Relaxed structures: InGaSe2

In InGaSe2, one Ga atom in 8 (site 1 of 2) was replaced by Fe or Zn. All runs used one cell of 32 atoms, in which the atoms and the lattice relaxed.

Fe substituting for Ga (site 1 of 2) in InGaSe2 (P3m1), 1 in 8, spin-polarized, relaxed in r2SCAN+D3(BJ) (VASP):
{"group": "P3m1", "cell": {"a": 7.79, "c": 16.331}, "sites": [["Fe", "1a", 0, 0, 0.1011], ["Ga", "1b", "1/3", "2/3", 0.5822], ["Ga", "3d", 0.0012, 0.5006, 0.0818], ["Ga", "3d", 0.334, 0.167, 0.5827], ["In", "1a", 0, 0, 0.9348], ["In", "1b", "1/3", "2/3", 0.4225], ["In", "3d", 0.3341, 0.167, 0.4228], ["In", "3d", 0.501, 0.002, 0.9219], ["Se", "1b", "1/3", "2/3", 0.1497], ["Se", "1b", "1/3", "2/3", 0.8418], ["Se", "1c", "2/3", "1/3", 0.3406], ["Se", "1c", "2/3", "1/3", 0.6504], ["Se", "3d", 0.1665, 0.333, 0.3411], ["Se", "3d", 0.1667, 0.3334, 0.6494], ["Se", "3d", 0.3266, 0.1633, 0.8435], ["Se", "3d", 0.3384, 0.1692, 0.1492]]}

Fe substituting for Ga (site 1 of 2) in InGaSe2 (P3m1), 1 in 8, spin-polarized, relaxed in PBE+D3(BJ) (GPAW) (doubtful):
{"group": "P3m1", "cell": {"a": 7.821, "c": 15.973}, "sites": [["Fe", "1a", 0, 0, 0.1012], ["Ga", "1b", "1/3", "2/3", 0.5839], ["Ga", "3d", 0.0014, 0.5007, 0.0842], ["Ga", "3d", 0.3347, 0.1674, 0.5843], ["In", "1a", 0, 0, 0.936], ["In", "1b", "1/3", "2/3", 0.4204], ["In", "3d", 0.0011, 0.5006, 0.921], ["In", "3d", 0.3353, 0.1677, 0.4204], ["Se", "1b", "1/3", "2/3", 0.1546], ["Se", "1b", "1/3", "2/3", 0.8357], ["Se", "1c", "2/3", "1/3", 0.3344], ["Se", "1c", "2/3", "1/3", 0.6562], ["Se", "3d", 0.1664, 0.3329, 0.3367], ["Se", "3d", 0.1666, 0.3331, 0.6541], ["Se", "3d", 0.3241, 0.162, 0.8417], ["Se", "3d", 0.3308, 0.1654, 0.1501]]}

Zn substituting for Ga (site 1 of 2) in InGaSe2 (P3m1), 1 in 8, spin-polarized, relaxed in r2SCAN+D3(BJ) (VASP):
{"group": "P3m1", "cell": {"a": 7.8, "c": 16.14}, "sites": [["Ga", "1b", "1/3", "2/3", 0.5831], ["Ga", "3d", 0.3335, 0.1668, 0.5834], ["Ga", "3d", 0.503, 0.006, 0.0859], ["In", "1a", 0, 0, 0.9299], ["In", "1b", "1/3", "2/3", 0.4213], ["In", "3d", 0.3337, 0.1668, 0.4215], ["In", "3d", 0.5016, 0.0031, 0.9237], ["Se", "1b", "1/3", "2/3", 0.1485], ["Se", "1b", "1/3", "2/3", 0.8434], ["Se", "1c", "2/3", "1/3", 0.3395], ["Se", "1c", "2/3", "1/3", 0.6511], ["Se", "3d", 0.1665, 0.333, 0.3394], ["Se", "3d", 0.1667, 0.3334, 0.6507], ["Se", "3d", 0.3303, 0.1652, 0.8417], ["Se", "3d", 0.3361, 0.1681, 0.1511], ["Zn", "1a", 0, 0, 0.0909]]}

Zn substituting for Ga (site 1 of 2) in InGaSe2 (P3m1), 1 in 8, spin-polarized, relaxed in PBE+D3(BJ) (GPAW):
{"group": "P3m1", "cell": {"a": 7.823, "c": 15.929}, "sites": [["Ga", "1b", "1/3", "2/3", 0.5844], ["Ga", "3d", 0.3337, 0.1669, 0.5848], ["Ga", "3d", 0.503, 0.006, 0.0863], ["In", "1a", 0, 0, 0.9294], ["In", "1b", "1/3", "2/3", 0.4201], ["In", "3d", 0.3339, 0.167, 0.4206], ["In", "3d", 0.5018, 0.0036, 0.9217], ["Se", "1b", "1/3", "2/3", 0.1517], ["Se", "1b", "1/3", "2/3", 0.8397], ["Se", "1c", "2/3", "1/3", 0.3362], ["Se", "1c", "2/3", "1/3", 0.6554], ["Se", "3d", 0.1664, 0.3329, 0.3363], ["Se", "3d", 0.1667, 0.3335, 0.6548], ["Se", "3d", 0.3296, 0.1648, 0.8379], ["Se", "3d", 0.3354, 0.1677, 0.1546], ["Zn", "1a", 0, 0, 0.0922]]}
